Relaxed structures: VOCl

Sheets with different numbers of (001) layers were taken from layered VOCl, stacked as in the bulk. Each sheet stands free in vacuum, and its atoms and in-plane lattice relaxed.

VOCl (Pmmn), spin-polarized, relaxed in PBE+D3(BJ):
{"group": "Pmmn", "origin": 2, "cell": {"a": 3.324, "b": 3.742, "c": 7.788}, "sites": [["Cl", "2a", 0.25, 0.25, 0.6694], ["O", "2a", 0.25, 0.25, 0.05], ["V", "2b", 0.25, 0.75, 0.117]]}
